Computed properties of Zn3CdO4 (Cmm2)

This crystal was modelled from Sn3GeO4 (Cm; itself made from SnO by substitution) by replacing Sn by Zn, then replacing Ge by Cd.

The geometry is from rev-vdW-DF2 (VASP, 520 eV cutoff) under symmetry constraints.

Computing times, on virtual CPUs of a shared server
Method | k-points | One run
rev-vdW-DF2 (VASP) | 11×11×6 | 4.7 min on 2 CPUs
One run is the wall time to compute the 8-atom cell from scratch, at fixed geometry with those k-points, plus any analysis of its bands, orbitals and charges, which differs between methods.

An atom moved by 1.2 Å as the cell relaxed, so its bonds may not be those that it was built with. The cell's proportions changed by 53% as it relaxed. A machine-learned potential finds that this structure, once disturbed, distorts and gains at least 287 meV per atom. The density of states is a broadened average over interpolated bands, and can be 20% or more from the value at the Fermi level itself. The orbitals' densities at the program's own Fermi level add up to more than the rev-vdW-DF2 density of states. Two such values in three are over 10% too low, and some by half.

data_Zn3CdO4
_symmetry_space_group_name_H-M 'Cmm2'
_symmetry_Int_Tables_number 35
_cell_length_a 5.553
_cell_length_b 6.05
_cell_length_c 5.258
_cell_angle_alpha 90
_cell_angle_beta 90
_cell_angle_gamma 90
loop_
_atom_site_label
_atom_site_fract_x
_atom_site_fract_y
_atom_site_fract_z
O1 0.2384 0 0.3226
O2 0.25 0.25 0.8497
Cd1 0 0.5 0.6587
Zn1 0 0 0.6698
Zn2 0 0.246 0.1635

Property | rev-vdW-DF2
Formation energy (eV/atom) | −1.149
Volume per atom (Å³) | 11.04
Density of states at E_F (states/eV per atom) | 0.02

It has no band gap in rev-vdW-DF2, and the states at the Fermi level are mainly O p.